Crystal record: FeCo5Pd4 (Amm2)

FeCo5Pd4 was built from FeCo5Ni4 (Amm2; itself made from Co by substitution) by replacing Ni by Pd.

Method
The DFT code relaxed the cell in PBEsol, with the DFT code's soft PAW datasets, plane waves to 420 eV, Gaussian smearing of 0.1 eV. That geometry also served for r2SCAN. A copy was also relaxed with the machine-learned potential PET-OMat-S.

Computing times, on virtual CPUs of a shared AMD EPYC server
Method | k-points | One run
PBEsol | 13×8×13 | 1.9 min on 6 CPUs
r2SCAN | 13×8×13 | 5.7 min on 4 CPUs
PET-OMat-S | n/a | under 1 s on 1 CPU
One run is the wall time to compute the 10-atom cell from scratch, at fixed geometry with those k-points, plus any analysis of its bands, orbitals and charges, which differs between methods.

The spins were started parallel, and another order may lie lower.

Structure
The crystal is orthorhombic (Amm2). Its primitive cell in JSON:
{"lattice_angstrom": [[0.0, -2.6309, 0.0], [4.2001, 0.0, 0.0], [0.0, 1.3155, 11.2011]], "species": ["Fe", "Co", "Co", "Co", "Co", "Co", "Pd", "Pd", "Pd", "Pd"], "fractional": [[0.7342, 0.0, 0.4683], [0.4672, 0.5, 0.9345], [0.3245, 0.0, 0.6489], [0.261, 0.5, 0.5219], [0.1419, 0.0, 0.2838], [0.6719, 0.5, 0.3439], [0.9299, 0.0, 0.8598], [0.8598, 0.5, 0.7197], [0.5356, 0.0, 0.0713], [0.0739, 0.5, 0.1479]]}

Stability
At 0 K, PET-OMat-S finds no imaginary vibration at the zone centre. In PBEsol it is unstable against its elements.

Properties
Property | PBEsol | PET-OMat-S | r2SCAN
Formation energy (eV/atom) | 0.086 | 0.064 | n/a
Spin moment per atom (μB) | 1.28 | n/a | 1.38
Volume per atom (Å³) | 12.38 | 12.93 | n/a
Bulk modulus (GPa) | n/a | 162 | n/a

It has no band gap in PBEsol, and the states at the Fermi level are mainly Co d and Pd d.